Relaxed structures: Pt3Se4Te2

Hydrostatic pressure was applied to Pt3Se4Te2. The atoms and the lattice relaxed at each pressure.

Pt3Se4Te2 (P3m1), relaxed in LDA (GPAW):
{"group": "P3m1", "cell": {"a": 3.839, "c": 14.465}, "sites": [["Pt", "1a", 0, 0, 0.0044], ["Pt", "1a", 0, 0, 0.3243], ["Pt", "1a", 0, 0, 0.6652], ["Se", "1b", "1/3", "2/3", 0.0886], ["Se", "1c", "2/3", "1/3", 0.2374], ["Se", "1c", "2/3", "1/3", 0.5785], ["Se", "1c", "2/3", "1/3", 0.9214], ["Te", "1b", "1/3", "2/3", 0.4192], ["Te", "1b", "1/3", "2/3", 0.761]]}

Pt3Se4Te2 (P3m1), at 0.5 GPa, relaxed in r2SCAN+D3(BJ) (our DFT code):
{"group": "P3m1", "cell": {"a": 3.849, "c": 15.185}, "sites": [["Pt", "1a", 0, 0, 0.0049], ["Pt", "1a", 0, 0, 0.3244], ["Pt", "1a", 0, 0, 0.665], ["Se", "1b", "1/3", "2/3", 0.0866], ["Se", "1c", "2/3", "1/3", 0.2399], ["Se", "1c", "2/3", "1/3", 0.5806], ["Se", "1c", "2/3", "1/3", 0.9239], ["Te", "1b", "1/3", "2/3", 0.4166], ["Te", "1b", "1/3", "2/3", 0.758]]}

Pt3Se4Te2 (P3m1), at 0.5 GPa, relaxed in rVV10 (our DFT code):
{"group": "P3m1", "cell": {"a": 3.935, "c": 15.42}, "sites": [["Pt", "1a", 0, 0, 0.0048], ["Pt", "1a", 0, 0, 0.3242], ["Pt", "1a", 0, 0, 0.6653], ["Se", "1b", "1/3", "2/3", 0.0872], ["Se", "1c", "2/3", "1/3", 0.2392], ["Se", "1c", "2/3", "1/3", 0.5802], ["Se", "1c", "2/3", "1/3", 0.9233], ["Te", "1b", "1/3", "2/3", 0.417], ["Te", "1b", "1/3", "2/3", 0.7588]]}

Pt3Se4Te2 (P3m1), at 0.5 GPa, relaxed in LDA (GPAW):
{"group": "P3m1", "cell": {"a": 3.835, "c": 14.395}, "sites": [["Pt", "1a", 0, 0, 0.0044], ["Pt", "1a", 0, 0, 0.3243], ["Pt", "1a", 0, 0, 0.6652], ["Se", "1b", "1/3", "2/3", 0.089], ["Se", "1c", "2/3", "1/3", 0.237], ["Se", "1c", "2/3", "1/3", 0.5781], ["Se", "1c", "2/3", "1/3", 0.921], ["Te", "1b", "1/3", "2/3", 0.4195], ["Te", "1b", "1/3", "2/3", 0.7615]]}

Pt3Se4Te2 (P3m1), at 0.5 GPa, relaxed in HSE06+D3(BJ) (our DFT code):
{"group": "P3m1", "cell": {"a": 3.819, "c": 14.337}, "sites": [["Pt", "1a", 0, 0, 0.0042], ["Pt", "1a", 0, 0, 0.324], ["Pt", "1a", 0, 0, 0.665], ["Se", "1b", "1/3", "2/3", 0.0894], ["Se", "1c", "2/3", "1/3", 0.2366], ["Se", "1c", "2/3", "1/3", 0.5778], ["Se", "1c", "2/3", "1/3", 0.9204], ["Te", "1b", "1/3", "2/3", 0.4205], ["Te", "1b", "1/3", "2/3", 0.7621]]}

Pt3Se4Te2 (P3m1), at 1 GPa, relaxed in r2SCAN+D3(BJ) (our DFT code):
{"group": "P3m1", "cell": {"a": 3.847, "c": 15.055}, "sites": [["Pt", "1a", 0, 0, 0.0048], ["Pt", "1a", 0, 0, 0.3244], ["Pt", "1a", 0, 0, 0.6651], ["Se", "1b", "1/3", "2/3", 0.0871], ["Se", "1c", "2/3", "1/3", 0.2393], ["Se", "1c", "2/3", "1/3", 0.58], ["Se", "1c", "2/3", "1/3", 0.9232], ["Te", "1b", "1/3", "2/3", 0.4173], ["Te", "1b", "1/3", "2/3", 0.7588]]}

Pt3Se4Te2 (P3m1), at 1 GPa, relaxed in rVV10 (our DFT code):
{"group": "P3m1", "cell": {"a": 3.931, "c": 15.314}, "sites": [["Pt", "1a", 0, 0, 0.0049], ["Pt", "1a", 0, 0, 0.3242], ["Pt", "1a", 0, 0, 0.6652], ["Se", "1b", "1/3", "2/3", 0.0876], ["Se", "1c", "2/3", "1/3", 0.2387], ["Se", "1c", "2/3", "1/3", 0.5797], ["Se", "1c", "2/3", "1/3", 0.9228], ["Te", "1b", "1/3", "2/3", 0.4176], ["Te", "1b", "1/3", "2/3", 0.7593]]}

Pt3Se4Te2 (P3m1), at 1 GPa, relaxed in LDA (GPAW):
{"group": "P3m1", "cell": {"a": 3.832, "c": 14.332}, "sites": [["Pt", "1a", 0, 0, 0.0045], ["Pt", "1a", 0, 0, 0.3242], ["Pt", "1a", 0, 0, 0.6652], ["Se", "1b", "1/3", "2/3", 0.0893], ["Se", "1c", "2/3", "1/3", 0.2365], ["Se", "1c", "2/3", "1/3", 0.5778], ["Se", "1c", "2/3", "1/3", 0.9208], ["Te", "1b", "1/3", "2/3", 0.4198], ["Te", "1b", "1/3", "2/3", 0.7619]]}

Pt3Se4Te2 (P3m1), at 1 GPa, relaxed in HSE06+D3(BJ) (our DFT code):
{"group": "P3m1", "cell": {"a": 3.816, "c": 14.273}, "sites": [["Pt", "1a", 0, 0, 0.0042], ["Pt", "1a", 0, 0, 0.324], ["Pt", "1a", 0, 0, 0.665], ["Se", "1b", "1/3", "2/3", 0.0897], ["Se", "1c", "2/3", "1/3", 0.2362], ["Se", "1c", "2/3", "1/3", 0.5775], ["Se", "1c", "2/3", "1/3", 0.9201], ["Te", "1b", "1/3", "2/3", 0.4207], ["Te", "1b", "1/3", "2/3", 0.7625]]}

Pt3Se4Te2 (P3m1), at 2 GPa, relaxed in r2SCAN+D3(BJ) (our DFT code):
{"group": "P3m1", "cell": {"a": 3.842, "c": 14.836}, "sites": [["Pt", "1a", 0, 0, 0.0046], ["Pt", "1a", 0, 0, 0.3244], ["Pt", "1a", 0, 0, 0.6652], ["Se", "1b", "1/3", "2/3", 0.0879], ["Se", "1c", "2/3", "1/3", 0.2383], ["Se", "1c", "2/3", "1/3", 0.579], ["Se", "1c", "2/3", "1/3", 0.922], ["Te", "1b", "1/3", "2/3", 0.4185], ["Te", "1b", "1/3", "2/3", 0.7601]]}

Pt3Se4Te2 (P3m1), at 2 GPa, relaxed in rVV10 (our DFT code):
{"group": "P3m1", "cell": {"a": 3.924, "c": 15.131}, "sites": [["Pt", "1a", 0, 0, 0.0048], ["Pt", "1a", 0, 0, 0.3241], ["Pt", "1a", 0, 0, 0.6652], ["Se", "1b", "1/3", "2/3", 0.0884], ["Se", "1c", "2/3", "1/3", 0.2377], ["Se", "1c", "2/3", "1/3", 0.5789], ["Se", "1c", "2/3", "1/3", 0.922], ["Te", "1b", "1/3", "2/3", 0.4184], ["Te", "1b", "1/3", "2/3", 0.7603]]}

Pt3Se4Te2 (P3m1), at 2 GPa, relaxed in LDA (GPAW):
{"group": "P3m1", "cell": {"a": 3.825, "c": 14.214}, "sites": [["Pt", "1a", 0, 0, 0.0044], ["Pt", "1a", 0, 0, 0.3242], ["Pt", "1a", 0, 0, 0.6652], ["Se", "1b", "1/3", "2/3", 0.0899], ["Se", "1c", "2/3", "1/3", 0.2359], ["Se", "1c", "2/3", "1/3", 0.5773], ["Se", "1c", "2/3", "1/3", 0.9201], ["Te", "1b", "1/3", "2/3", 0.4205], ["Te", "1b", "1/3", "2/3", 0.7627]]}

Pt3Se4Te2 (P3m1), at 2 GPa, relaxed in HSE06+D3(BJ) (our DFT code):
{"group": "P3m1", "cell": {"a": 3.81, "c": 14.159}, "sites": [["Pt", "1a", 0, 0, 0.0043], ["Pt", "1a", 0, 0, 0.3238], ["Pt", "1a", 0, 0, 0.665], ["Se", "1b", "1/3", "2/3", 0.0903], ["Se", "1c", "2/3", "1/3", 0.2356], ["Se", "1c", "2/3", "1/3", 0.577], ["Se", "1c", "2/3", "1/3", 0.9197], ["Te", "1b", "1/3", "2/3", 0.4212], ["Te", "1b", "1/3", "2/3", 0.7631]]}
